Relaxed structures: Ca2Pt4ZnSn3

One point defect at a time was put into Ca2Pt4ZnSn3: Sn vacancy (4-fold site); Pt vacancy (site 2 of 3); Zn interstitial. The perfect cell has 30 atoms. Its lattice was held, and the atoms relaxed.

A neutral Sn vacancy (4-fold site) in Ca2Pt4ZnSn3 (P-4m2), 30-atom cell, relaxed in r2SCAN:
{"group": "C222", "cell": {"a": 6.249, "b": 18.747, "c": 10.964}, "sites": [["Ca", "4k", 0.25, 0.25, 0.2406], ["Ca", "8l", 0.2474, 0.0872, 0.7425], ["Pt", "2a", 0, 0, 0], ["Pt", "2b", 0, 0.5, 0], ["Pt", "4g", 0, 0.156, 0], ["Pt", "4g", 0, 0.3453, 0], ["Pt", "4k", 0.25, 0.25, 0.6329], ["Pt", "8l", 0.1671, 0.0566, 0.4045], ["Sn", "4h", 0, 0.3419, 0.5], ["Sn", "4k", 0.25, 0.25, 0.8808], ["Sn", "8l", 0.2458, 0.0774, 0.1546], ["Zn", "2c", 0, 0.5, 0.5], ["Zn", "4h", 0, 0.1702, 0.5]]}

A neutral Sn vacancy (4-fold site) in Ca2Pt4ZnSn3 (P-4m2), 30-atom cell, relaxed in PBEsol:
{"group": "C222", "cell": {"a": 6.094, "b": 18.282, "c": 11.245}, "sites": [["Ca", "4k", 0.25, 0.25, 0.2502], ["Ca", "8l", 0.2463, 0.4126, 0.7378], ["Pt", "2a", 0, 0, 0], ["Pt", "2b", 0, 0.5, 0], ["Pt", "4g", 0, 0.157, 0], ["Pt", "4g", 0, 0.3442, 0], ["Pt", "4k", 0.25, 0.25, 0.6361], ["Pt", "8l", 0.1646, 0.0563, 0.4021], ["Sn", "4h", 0, 0.3423, 0.5], ["Sn", "4k", 0.25, 0.25, 0.8749], ["Sn", "8l", 0.2432, 0.0776, 0.1566], ["Zn", "2c", 0, 0.5, 0.5], ["Zn", "4h", 0, 0.1714, 0.5]]}

A neutral Pt vacancy (site 2 of 3) in Ca2Pt4ZnSn3 (P-4m2), 30-atom cell, relaxed in r2SCAN:
{"group": "C222", "cell": {"a": 6.249, "b": 18.747, "c": 10.964}, "sites": [["Ca", "4k", 0.25, 0.25, 0.2588], ["Ca", "8l", 0.2295, 0.0833, 0.7514], ["Pt", "2a", 0, 0, 0], ["Pt", "4g", 0, 0.1639, 0], ["Pt", "4g", 0, 0.3225, 0], ["Pt", "4k", 0.25, 0.25, 0.617], ["Pt", "8l", 0.2481, 0.4211, 0.3576], ["Sn", "2d", 0, 0, 0.5], ["Sn", "4h", 0, 0.3405, 0.5], ["Sn", "4k", 0.25, 0.25, 0.8553], ["Sn", "8l", 0.2166, 0.4211, 0.1163], ["Zn", "2c", 0, 0.5, 0.5], ["Zn", "4h", 0, 0.1606, 0.5]]}

A neutral Pt vacancy (site 2 of 3) in Ca2Pt4ZnSn3 (P-4m2), 30-atom cell, relaxed in PBEsol:
{"group": "C222", "cell": {"a": 6.094, "b": 18.282, "c": 11.245}, "sites": [["Ca", "4k", 0.25, 0.25, 0.2575], ["Ca", "8l", 0.226, 0.0842, 0.7468], ["Pt", "2a", 0, 0, 0], ["Pt", "4g", 0, 0.1616, 0], ["Pt", "4g", 0, 0.323, 0], ["Pt", "4k", 0.25, 0.25, 0.6252], ["Pt", "8l", 0.2465, 0.4205, 0.3556], ["Sn", "2d", 0, 0, 0.5], ["Sn", "4h", 0, 0.3387, 0.5], ["Sn", "4k", 0.25, 0.25, 0.8568], ["Sn", "8l", 0.2091, 0.424, 0.1189], ["Zn", "2c", 0, 0.5, 0.5], ["Zn", "4h", 0, 0.1625, 0.5]]}

A neutral Zn interstitial in Ca2Pt4ZnSn3 (P-4m2), 30-atom cell, relaxed in r2SCAN:
31
Lattice="4.4187 -4.4187 0 8.8373 4.4187 0 0 0 10.964" pbc="T T T"
Pt 6.726 2.505 0.043
Pt 8.742 -0.187 0.204
Pt 0.134 -0.091 0.249
Zn 2.159 -1.673 0.424
Sn 6.418 0.182 1.281
Sn 11.071 0.224 1.726
Sn 2.219 0.511 1.729
Ca 8.908 -1.989 2.8
Ca 8.726 2.27 2.77
Ca 4.343 -1.961 2.915
Pt 6.597 0.019 3.861
Pt 2.382 0.107 4.238
Pt 11.01 -0.043 4.292
Sn 0.11 -0.048 5.435
Zn 6.628 2.088 5.433
Zn 2.22 -2.154 5.477
Zn 6.696 -2.092 5.497
Sn 8.668 0.004 5.476
Sn 4.59 0.053 5.588
Pt 4.494 -2.242 6.818
Pt 8.83 2.186 6.919
Pt 8.845 -2.173 6.981
Ca 11.066 -0.226 7.586
Ca 2.284 -0.012 8.123
Ca 6.643 -0.097 8.339
Sn 4.363 -2.365 9.405
Sn 8.86 2.164 9.522
Sn 4.514 2.118 9.576
Pt 11.029 0.742 10.043
Pt 6.573 -2.082 10.802
Pt 4.156 -0.156 10.907

A neutral Zn interstitial in Ca2Pt4ZnSn3 (P-4m2), 30-atom cell, relaxed in PBEsol:
31
Lattice="4.3091 -4.3091 0 8.6182 4.3091 0 0 0 11.245" pbc="T T T"
Pt 0.165 -0.14 0.209
Pt 6.596 2.238 0.211
Zn 2.232 -1.713 0.301
Pt 8.471 -0.117 0.4
Sn 6.151 -0.038 1.493
Sn 2.267 0.46 1.644
Sn 10.819 0.175 1.75
Ca 8.557 2.192 2.837
Ca 8.699 -1.94 2.966
Ca 4.211 -2.064 3.121
Pt 6.37 -0.014 4.057
Pt 2.278 0.148 4.161
Pt 10.763 0.03 4.344
Zn 2.142 -2.023 5.612
Sn 0.14 -0.035 5.586
Sn 8.465 0.057 5.607
Zn 6.453 2.094 5.584
Zn 6.515 -2.074 5.682
Sn 4.352 0.093 5.73
Pt 4.341 -2.153 7.038
Pt 8.635 -2.064 7.193
Pt 8.594 2.17 7.165
Ca 10.807 -0.034 7.703
Ca 2.254 0.083 8.388
Ca 6.386 -0.064 8.464
Sn 4.187 -2.339 9.621
Sn 8.821 -1.979 9.783
Sn 8.628 2.072 9.767
Pt 10.715 0.477 10.282
Pt 6.417 -2.083 10.971
Pt 4.171 -0.035 11.003
